Relaxed structures: LaLuF6

In LaLuF6, one La atom in 4 was replaced by In or Hf. All runs used one cell of 32 atoms, in which the atoms and the lattice relaxed.

LaLuF6 (P2/m), relaxed in r2SCAN:
{"group": "P2/m", "cell": {"a": 4.482, "b": 4.029, "c": 6.987, "beta": 90.48}, "sites": [["F", "1a", 0, 0, 0], ["F", "1f", 0, 0.5, 0.5], ["F", "2m", 0.3858, 0, 0.6528], ["F", "2n", 0.3951, 0.5, 0.1838], ["La", "1d", 0.5, 0, 0], ["Lu", "1h", 0.5, 0.5, 0.5]]}

In substituting for La in LaLuF6 (P2/m), 1 in 4, relaxed in r2SCAN:
{"group": "C2/m", "cell": {"a": 8.782, "b": 15.702, "c": 8.193, "beta": 120.13}, "sites": [["F", "4e", 0.25, 0.25, 0], ["F", "4h", 0, 0.1354, 0.5], ["F", "4h", 0, 0.3609, 0.5], ["F", "4i", 0.2194, 0.5, 0.6013], ["F", "4i", 0.2481, 0, 0.0354], ["F", "4i", 0.2498, 0, 0.674], ["F", "8j", 0.0438, 0.3731, 0.1822], ["F", "8j", 0.0473, 0.1049, 0.1817], ["F", "8j", 0.2037, 0.2413, 0.3367], ["In", "2a", 0, 0, 0], ["La", "2b", 0, 0.5, 0], ["La", "4g", 0, 0.2388, 0], ["Lu", "8j", 0.2442, 0.3771, 0.4913]]}

In substituting for La in LaLuF6 (P2/m), 1 in 4, relaxed in PBEsol:
{"group": "C2/m", "cell": {"a": 8.756, "b": 15.679, "c": 8.178, "beta": 120.38}, "sites": [["F", "4e", 0.25, 0.25, 0], ["F", "4h", 0, 0.1345, 0.5], ["F", "4h", 0, 0.3629, 0.5], ["F", "4i", 0.2258, 0.5, 0.606], ["F", "4i", 0.2471, 0.5, 0.3255], ["F", "4i", 0.2493, 0, 0.0345], ["F", "8j", 0.0443, 0.373, 0.1814], ["F", "8j", 0.0452, 0.1063, 0.1799], ["F", "8j", 0.2042, 0.2412, 0.3366], ["In", "2a", 0, 0, 0], ["La", "2b", 0, 0.5, 0], ["La", "4g", 0, 0.2395, 0], ["Lu", "8j", 0.2447, 0.3772, 0.4918]]}

Hf substituting for La in LaLuF6 (P2/m), 1 in 4, spin-polarized, relaxed in r2SCAN:
{"group": "C2/m", "cell": {"a": 8.828, "b": 16.056, "c": 8.094, "beta": 121.95}, "sites": [["F", "4e", 0.25, 0.25, 0], ["F", "4h", 0, 0.1282, 0.5], ["F", "4h", 0, 0.3831, 0.5], ["F", "4i", 0.1035, 0.5, 0.32], ["F", "4i", 0.1266, 0, 0.3596], ["F", "4i", 0.2405, 0.5, 0.0046], ["F", "8j", 0.1147, 0.2595, 0.3461], ["F", "8j", 0.1368, 0.1273, 0.1887], ["F", "8j", 0.1495, 0.3848, 0.1671], ["Hf", "2b", 0, 0.5, 0], ["La", "2a", 0, 0, 0], ["La", "4g", 0, 0.2557, 0], ["Lu", "8j", 0.2451, 0.3778, 0.4901]]}

Hf substituting for La in LaLuF6 (P2/m), 1 in 4, spin-polarized, relaxed in PBEsol:
{"group": "C2/m", "cell": {"a": 8.795, "b": 16.018, "c": 8.075, "beta": 122.03}, "sites": [["F", "4e", 0.25, 0.25, 0], ["F", "4h", 0, 0.1284, 0.5], ["F", "4h", 0, 0.3833, 0.5], ["F", "4i", 0.1037, 0.5, 0.3194], ["F", "4i", 0.1267, 0, 0.359], ["F", "4i", 0.2376, 0.5, 0.0004], ["F", "8j", 0.1153, 0.2604, 0.3449], ["F", "8j", 0.1351, 0.1277, 0.1885], ["F", "8j", 0.149, 0.3854, 0.1658], ["Hf", "2b", 0, 0.5, 0], ["La", "2a", 0, 0, 0], ["La", "4g", 0, 0.2559, 0], ["Lu", "8j", 0.2452, 0.3779, 0.4904]]}
